Trigonal Sr3VRhO6 from first principles

The starting structure is that of Sr3NiRhO6 (R-3c), with Ni replaced by V.

VASP relaxed the atoms and the lattice in PBE+U, with PBE PAW potentials (O, V_pv, Sr_sv, Rh_pv), a 520 eV cutoff, Gaussian smearing of 0.05 eV, U = 3.25 eV on V d and 4×4×4 k-points along the computed cell's own vectors. r2SCAN was run once at that geometry, with no U, from the same starting spins. The spins are collinear and spin–orbit coupling is left out, so no moment has an orbital part. An atom's moment is the part within a sphere round it, so the atoms' moments needn't add up to the cell's. In a test, such moments on V to Ni lay typically 0.2 to 0.4 μB from measured ordered moments. In a test, a search of spin orders like the one below ended with antiparallel spins for three in four known antiferromagnets, and with parallel ones for seven in eight ferromagnets.

Computing times, on virtual CPUs of a shared server
Method | k-points | Work | Runs | Total CPU time
PBE+U (VASP) | 4×4×4 | 1 cell of 22 atoms, relaxed | 6 | 1.7 h
r2SCAN (VASP) | 4×4×4 | 1 cell of 22 atoms, fixed geometry | 1 | 32 min
A total includes any relaxation, mostly from another method's geometry, and further runs for band edges, spin states, other properties or references, whose cells and meshes can differ.

The PBE+U formation energy is against the pure elements, each relaxed by the same method but with no U on V. It includes the fitted corrections of Wang et al. (2021) that the Materials Project uses: −0.687 eV for each O and −1.700 eV for each V. In a test on known compounds, such values lay typically 0.05 eV per atom from measured enthalpies, and over 0.18 in one case of ten. It doesn't show whether the crystal is stable against other compounds.

Net spin moment of the 22-atom cell: PBE+U gives 0.00 μB, r2SCAN gives 0.00 μB
Formation energy: PBE+U gives −2.590 eV/atom
Volume: PBE+U gives 13.69 Å³ per atom

In PBE+U the state given has antiparallel spins that cancel, and a gap at the computed k-points. Its spins started with sizes of 3 μB on V. The crystal was first relaxed from a start with parallel spins, and one other pattern of signs was then tried at that geometry. That lay 56 meV per atom of V below the first state, so it was relaxed in its turn and is the one given. The first had parallel spins, with a net moment of 4.00 μB for this cell. An order that wasn't tried may lie lower. The relaxation kept the symmetry of the atoms and their starting spins. Any distortions of under 0.02 Å were then averaged out.

The crystal is trigonal (R-3c). Its 22-atom cell in JSON:
{"lattice_angstrom": [[4.865, 2.8088, 3.6745], [-4.865, 2.8088, 3.6745], [0.0, -5.6176, 3.6745]], "species": ["O", "O", "O", "O", "O", "O", "O", "O", "O", "O", "O", "O", "V", "V", "Sr", "Sr", "Sr", "Sr", "Sr", "Sr", "Rh", "Rh"], "fractional": [[0.7955, 0.4749, 0.5889], [0.5889, 0.7955, 0.4749], [0.4749, 0.5889, 0.7955], [0.0251, 0.7045, 0.9111], [0.9111, 0.0251, 0.7045], [0.7045, 0.9111, 0.0251], [0.2045, 0.5251, 0.4111], [0.4111, 0.2045, 0.5251], [0.5251, 0.4111, 0.2045], [0.9749, 0.2955, 0.0889], [0.0889, 0.9749, 0.2955], [0.2955, 0.0889, 0.9749], [0.75, 0.75, 0.75], [0.25, 0.25, 0.25], [0.12, 0.38, 0.75], [0.75, 0.12, 0.38], [0.38, 0.75, 0.12], [0.88, 0.62, 0.25], [0.25, 0.88, 0.62], [0.62, 0.25, 0.88], [0.5, 0.5, 0.5], [0.0, 0.0, 0.0]]}

Spin moments in μB, in the same order of atoms:
PBE+U: 0.00 0.00 0.00 0.00 0.00 0.00 0.00 0.00 0.00 0.00 0.00 0.00 1.88 −1.88 0.00 0.00 0.00 0.00 0.00 0.00 0.00 0.00
r2SCAN: −0.01 −0.01 −0.01 −0.01 −0.01 −0.01 0.01 0.01 0.01 0.01 0.01 0.01 1.85 −1.85 0.00 0.00 0.00 0.00 0.00 0.00 0.00 0.00